Relaxed structures: B2NP

In B2NP, every P atom was replaced by As or Sb. Each began in the structure of B2NP, and the atoms and the lattice relaxed within its symmetry.

B2NP (Pmn21), relaxed in OFR2 (VASP):
{"group": "Pmn2_1", "cell": {"a": 2.889, "b": 5.077, "c": 4.759}, "sites": [["B", "2a", 0, 0.0652, 0.5248], ["B", "2a", 0, 0.3648, 0.9755], ["N", "2a", 0, 0.0645, 0.8815], ["P", "2a", 0, 0.4227, 0.3682]]}

B2NAs (Pmn21), unstable to distortion according to a learned potential, relaxed in r2SCAN (VASP):
{"group": "Pmn2_1", "cell": {"a": 2.992, "b": 5.23, "c": 4.894}, "sites": [["As", "2a", 0, 0.421, 0.366], ["B", "2a", 0, 0.0603, 0.5328], ["B", "2a", 0, 0.3536, 0.9683], ["N", "2a", 0, 0.0641, 0.8829]]}

B2NAs (Pmn21), unstable to distortion according to a learned potential, relaxed in PBEsol (Quantum ESPRESSO):
{"group": "Pmn2_1", "cell": {"a": 2.97, "b": 5.239, "c": 4.869}, "sites": [["As", "2a", 0, 0.4204, 0.3667], ["B", "2a", 0, 0.058, 0.5335], ["B", "2a", 0, 0.3498, 0.9667], ["N", "2a", 0, 0.062, 0.8831]]}

B2NAs (Pmn21), unstable to distortion according to a learned potential, relaxed in OFR2 (VASP):
{"group": "Pmn2_1", "cell": {"a": 2.996, "b": 5.245, "c": 4.906}, "sites": [["As", "2a", 0, 0.4203, 0.3661], ["B", "2a", 0, 0.0598, 0.5328], ["B", "2a", 0, 0.354, 0.968], ["N", "2a", 0, 0.064, 0.8832]]}

B2NAs (Pmn21), held on the lattice of B2NP, relaxed in r2SCAN (VASP):
{"group": "Pmn2_1", "cell": {"a": 2.881, "b": 5.064, "c": 4.744}, "sites": [["As", "2a", 0, 0.4215, 0.3673], ["B", "2a", 0, 0.059, 0.5321], ["B", "2a", 0, 0.3487, 0.9683], ["N", "2a", 0, 0.0576, 0.8822]]}

B2NAs (Pmn21), held on the lattice of B2NP, relaxed in PBEsol (Quantum ESPRESSO):
{"group": "Pmn2_1", "cell": {"a": 2.864, "b": 5.064, "c": 4.717}, "sites": [["As", "2a", 0, 0.4205, 0.3681], ["B", "2a", 0, 0.0567, 0.5332], ["B", "2a", 0, 0.3449, 0.9667], ["N", "2a", 0, 0.0552, 0.882]]}

B2NAs (Pmn21), held on the lattice of B2NP, relaxed in OFR2 (VASP):
{"group": "Pmn2_1", "cell": {"a": 2.889, "b": 5.077, "c": 4.759}, "sites": [["As", "2a", 0, 0.4206, 0.3673], ["B", "2a", 0, 0.0587, 0.5324], ["B", "2a", 0, 0.3491, 0.968], ["N", "2a", 0, 0.0575, 0.8823]]}
